Relaxed structures: ZrAg2In

Films of ZrAg2In with (110) faces were cut to different thicknesses. Each has the bulk's composition, and bare surfaces. The in-plane lattice was held at the bulk's, and all atoms relaxed.

The (110) surface of ZrAg2In (Fm-3m), 4.7 Å film, relaxed in r2SCAN:
8
Lattice="4.779 0 0 0 6.7585 0 0 0 15.3687" pbc="T T F"
Ag 0 1.913 6.181
Ag 0 4.845 6.181
In 2.389 0 6.396
Zr 2.389 3.379 7.104
Zr 0 0 8.265
In 0 3.379 8.973
Ag 2.389 1.466 9.188
Ag 2.389 5.292 9.188

The (110) surface of ZrAg2In (Fm-3m), 4.7 Å film, relaxed in PBEsol:
8
Lattice="4.7373 0 0 0 6.6996 0 0 0 15.3687" pbc="T T F"
Ag 0 1.892 6.208
Ag 0 4.808 6.208
In 2.369 0 6.407
Zr 2.369 3.35 7.088
Zr 0 0 8.28
In 0 3.35 8.962
Ag 2.369 1.458 9.161
Ag 2.369 5.242 9.161

The (110) surface of ZrAg2In (Fm-3m), 4.7 Å film, relaxed in r2SCAN+SOC:
8
Lattice="4.7776 0 0 0 6.7565 0 0 0 15.3687" pbc="T T F"
Ag 0 1.912 6.182
Ag 0 4.844 6.182
In 2.389 0 6.396
Zr 2.389 3.378 7.103
Zr 0 0 8.266
In 0 3.378 8.973
Ag 2.389 1.466 9.186
Ag 2.389 5.291 9.186

The (110) surface of ZrAg2In (Fm-3m), 7.1 Å film, relaxed in r2SCAN:
12
Lattice="4.779 0 0 0 6.7585 0 0 0 17.7373" pbc="T T F"
In 2.389 0 6.324
Ag 0 1.721 6.349
Ag 0 5.038 6.349
Zr 2.389 3.379 6.754
Zr 0 0 8.869
Ag 2.389 1.521 8.869
In 0 3.379 8.869
Ag 2.389 5.238 8.869
Zr 2.389 3.379 10.983
In 2.389 0 11.413
Ag 0 1.721 11.388
Ag 0 5.038 11.388

The (110) surface of ZrAg2In (Fm-3m), 7.1 Å film, relaxed in PBEsol:
12
Lattice="4.7373 0 0 0 6.6996 0 0 0 17.7373" pbc="T T F"
In 2.369 0 6.357
Ag 0 1.708 6.399
Ag 0 4.992 6.399
Zr 2.369 3.35 6.743
Zr 0 0 8.869
Ag 2.369 1.525 8.869
In 0 3.35 8.869
Ag 2.369 5.174 8.869
Zr 2.369 3.35 10.994
Ag 0 1.708 11.338
Ag 0 4.992 11.338
In 2.369 0 11.381

The (110) surface of ZrAg2In (Fm-3m), 7.1 Å film, relaxed in r2SCAN+SOC:
12
Lattice="4.7776 0 0 0 6.7565 0 0 0 17.7373" pbc="T T F"
In 2.389 0 6.327
Ag 0 1.72 6.35
Ag 0 5.036 6.35
Zr 2.389 3.378 6.753
Zr 0 0 8.869
Ag 2.389 1.522 8.869
In 0 3.378 8.869
Ag 2.389 5.235 8.869
Zr 2.389 3.378 10.985
In 2.389 0 11.411
Ag 0 1.72 11.387
Ag 0 5.036 11.387

The (110) surface of ZrAg2In (Fm-3m), 9.5 Å film, relaxed in r2SCAN:
16
Lattice="4.779 0 0 0 6.7585 0 0 0 20.106" pbc="T T F"
Ag 0 1.792 6.137
Ag 0 4.966 6.137
In 2.389 0 6.484
Zr 2.389 3.379 6.71
Zr 0 0 8.516
In 0 3.379 8.72
Ag 2.389 1.684 9.093
Ag 2.389 5.075 9.093
Ag 0 1.695 11.013
Ag 0 5.063 11.013
In 2.389 0 11.386
Zr 2.389 3.379 11.59
Zr 0 0 13.396
In 0 3.379 13.622
Ag 2.389 1.587 13.969
Ag 2.389 5.171 13.969

The (110) surface of ZrAg2In (Fm-3m), 9.5 Å film, relaxed in PBEsol:
16
Lattice="4.7373 0 0 0 6.6996 0 0 0 20.106" pbc="T T F"
Ag 0 1.772 6.213
Ag 0 4.927 6.213
In 2.369 0 6.517
Zr 2.369 3.35 6.731
Zr 0 0 8.556
In 0 3.35 8.739
Ag 2.369 1.671 9.09
Ag 2.369 5.029 9.09
Ag 0 1.679 11.016
Ag 0 5.021 11.016
In 2.369 0 11.367
Zr 2.369 3.35 11.55
Zr 0 0 13.375
In 0 3.35 13.588
Ag 2.369 1.578 13.893
Ag 2.369 5.122 13.893

The (110) surface of ZrAg2In (Fm-3m), 9.5 Å film, relaxed in r2SCAN+SOC:
16
Lattice="4.7776 0 0 0 6.7565 0 0 0 20.106" pbc="T T F"
Ag 0 1.791 6.14
Ag 0 4.965 6.14
In 2.389 0 6.485
Zr 2.389 3.378 6.709
Zr 0 0 8.517
In 0 3.378 8.722
Ag 2.389 1.684 9.093
Ag 2.389 5.073 9.093
Ag 0 1.694 11.013
Ag 0 5.062 11.013
In 2.389 0 11.384
Zr 2.389 3.378 11.589
Zr 0 0 13.397
In 0 3.378 13.621
Ag 2.389 1.587 13.966
Ag 2.389 5.17 13.966
